Relaxed structures: Ta2WCo9

One point defect at a time was put into Ta2WCo9: Ta vacancy; W vacancy. The perfect cell has 48 atoms. Its lattice was held, and the atoms relaxed.

Ta2WCo9 (P4/mmm), relaxed in r2SCAN:
{"group": "P4/mmm", "cell": {"a": 3.586, "c": 10.759}, "sites": [["Co", "1c", 0.5, 0.5, 0], ["Co", "2e", 0, 0.5, 0.5], ["Co", "2h", 0.5, 0.5, 0.3312], ["Co", "4i", 0, 0.5, 0.1619], ["Ta", "2g", 0, 0, 0.3335], ["W", "1a", 0, 0, 0]]}

Ta2WCo9 (P4/mmm), relaxed in PBEsol:
{"group": "P4/mmm", "cell": {"a": 3.575, "c": 10.729}, "sites": [["Co", "1c", 0.5, 0.5, 0], ["Co", "2e", 0, 0.5, 0.5], ["Co", "2h", 0.5, 0.5, 0.3313], ["Co", "4i", 0, 0.5, 0.1619], ["Ta", "2g", 0, 0, 0.3335], ["W", "1a", 0, 0, 0]]}

A neutral Ta vacancy in Ta2WCo9 (P4/mmm), 48-atom cell, spin-polarized, relaxed in r2SCAN (doubtful: the cells may be in different spin or electronic states, so their differences needn't come from the stated change):
{"group": "I4mm", "cell": {"a": 7.171, "c": 21.519}, "sites": [["Co", "8c", 0.2376, 0.2376, 0.1653], ["Co", "8c", 0.2493, 0.2493, 0.334], ["Co", "8c", 0.2496, 0.2496, 0.0004], ["Co", "8d", 0, 0.2379, 0.2467], ["Co", "8d", 0, 0.2398, 0.0839], ["Co", "8d", 0, 0.2494, 0.582], ["Co", "8d", 0, 0.251, 0.749], ["Co", "8d", 0, 0.2516, 0.9187], ["Co", "8d", 0, 0.2516, 0.42], ["Ta", "2a", 0, 0, 0.3364], ["Ta", "2a", 0, 0, 0.6667], ["Ta", "2a", 0, 0, 0.834], ["Ta", "4b", 0, 0.5, 0.1661], ["Ta", "4b", 0, 0.5, 0.3325], ["W", "2a", 0, 0, 0.4991], ["W", "2a", 0, 0, 0.9973], ["W", "4b", 0, 0.5, 0.0013]]}

A neutral Ta vacancy in Ta2WCo9 (P4/mmm), 48-atom cell, spin-polarized, relaxed in PBEsol:
{"group": "I4mm", "cell": {"a": 7.151, "c": 21.458}, "sites": [["Co", "8c", 0.2413, 0.2413, 0.1658], ["Co", "8c", 0.2499, 0.2499, 0.5003], ["Co", "8c", 0.2499, 0.2499, 0.3343], ["Co", "8d", 0, 0.2414, 0.2473], ["Co", "8d", 0, 0.2449, 0.0826], ["Co", "8d", 0, 0.2484, 0.5816], ["Co", "8d", 0, 0.2492, 0.7494], ["Co", "8d", 0, 0.2519, 0.9188], ["Co", "8d", 0, 0.2521, 0.4194], ["Ta", "2a", 0, 0, 0.3343], ["Ta", "2a", 0, 0, 0.6667], ["Ta", "2a", 0, 0, 0.8341], ["Ta", "4b", 0, 0.5, 0.1666], ["Ta", "4b", 0, 0.5, 0.3303], ["W", "2a", 0, 0, 0.4994], ["W", "2a", 0, 0, 0.9996], ["W", "4b", 0, 0.5, 0.0034]]}

A neutral W vacancy in Ta2WCo9 (P4/mmm), 48-atom cell, relaxed in r2SCAN:
{"group": "I4/mmm", "cell": {"a": 7.171, "c": 21.519}, "sites": [["Co", "8h", 0.2481, 0.2481, 0], ["Co", "16m", 0.2499, 0.2499, 0.3343], ["Co", "16n", 0, 0.2451, 0.0793], ["Co", "16n", 0, 0.2481, 0.419], ["Co", "16n", 0, 0.2524, 0.2501], ["Ta", "4e", 0, 0, 0.1669], ["Ta", "4e", 0, 0, 0.3322], ["Ta", "8g", 0, 0.5, 0.163], ["W", "2b", 0, 0, 0.5], ["W", "4c", 0, 0.5, 0]]}

A neutral W vacancy in Ta2WCo9 (P4/mmm), 48-atom cell, relaxed in PBEsol:
{"group": "I4/mmm", "cell": {"a": 7.151, "c": 21.458}, "sites": [["Co", "8h", 0.2475, 0.2475, 0], ["Co", "16m", 0.2499, 0.2499, 0.1657], ["Co", "16n", 0, 0.2443, 0.079], ["Co", "16n", 0, 0.2485, 0.4191], ["Co", "16n", 0, 0.2521, 0.2502], ["Ta", "4e", 0, 0, 0.1669], ["Ta", "4e", 0, 0, 0.3324], ["Ta", "8g", 0, 0.5, 0.1633], ["W", "2b", 0, 0, 0.5], ["W", "4c", 0, 0.5, 0]]}
